Orthorhombic Ag2SbAsSe2 from first principles

This crystal was derived from AgSbSe (Pnma) by replacing 50% of the Sb by As in an ordered pattern.

We optimised the atoms and lattice with plane-wave r2SCAN in VASP, keeping the symmetry. We then ran the hybrid HSE06 (VASP) on the result. For comparison we relaxed it with PBEsol (VASP) and the machine-learned potential PET-OMAD-S.

Computing times, on virtual CPUs of a shared Intel Xeon server
Method | k-points | One run
r2SCAN (VASP) | 2×7×5 | 4.3 min on 4 CPUs
PBEsol (VASP) | 2×7×5 | 4.3 min on 1 CPU
MN15-L (VASP) | 2×7×5 | 14 min on 6 CPUs
LC-ωPBE (VASP) | 1×4×3 | 6.9 min on 6 CPUs
HSE06 (VASP) | 1×4×3 | 5 min on 8 CPUs
PET-OMAD-S | n/a | under 1 s on 1 CPU
One run is the wall time to compute the 12-atom cell from scratch, at fixed geometry with those k-points, plus any analysis of its bands, orbitals and charges, which differs between methods.

Spin-orbit coupling is left out of the properties listed below, though the crystal holds Sb. Optical values are for the mean permittivity over polarisations, from direct transitions, broadened by 0.1 eV or more, and lack excitons, local fields and phonons. They have a k-mesh of their own (4×10×8), which can leave them a few per cent off. In tests on known crystals, the index and extinction at 193 nm were typically 0.1 off, and at times 0.6.

Orthorhombic, Pmn21 (No. 31), with a = 4.179 Å, b = 12.599 Å, c = 6.273 Å
Se 2a (0, 0.4091, 0.305), 2a (0, 0.9157, 0.189)
Ag 2a (0, 0.5799, 0.060), 2a (0, 0.0892, 0.432)
Sb 2a (0, 0.7347, 0.370)
As 2a (0, 0.2365, 0.145)

Property | r2SCAN | HSE06 | PBEsol | PET-OMAD-S
Band gap (eV) | 0.00 | 0.48 | 0.00 | n/a
Formation energy (eV/atom) | −0.118 | n/a | −0.034 | −0.027
Volume per atom (Å³) | 27.52 | n/a | 26.68 | 26.66
Reflectance at 589 nm (%) | 34.7 | n/a | 38.7 | n/a
Refractive index at 589 nm | 3.52 | n/a | 3.49 | n/a
Extinction coefficient at 193 nm | 1.63 | n/a | 1.94 | n/a

It has no band gap in r2SCAN.

At 0 K, PET-OMAD-S finds a vibration that is very soft or unstable. Its r2SCAN energy of mixing from AgSbSe and AgAsSe in the Pnma structure is −6 meV/atom.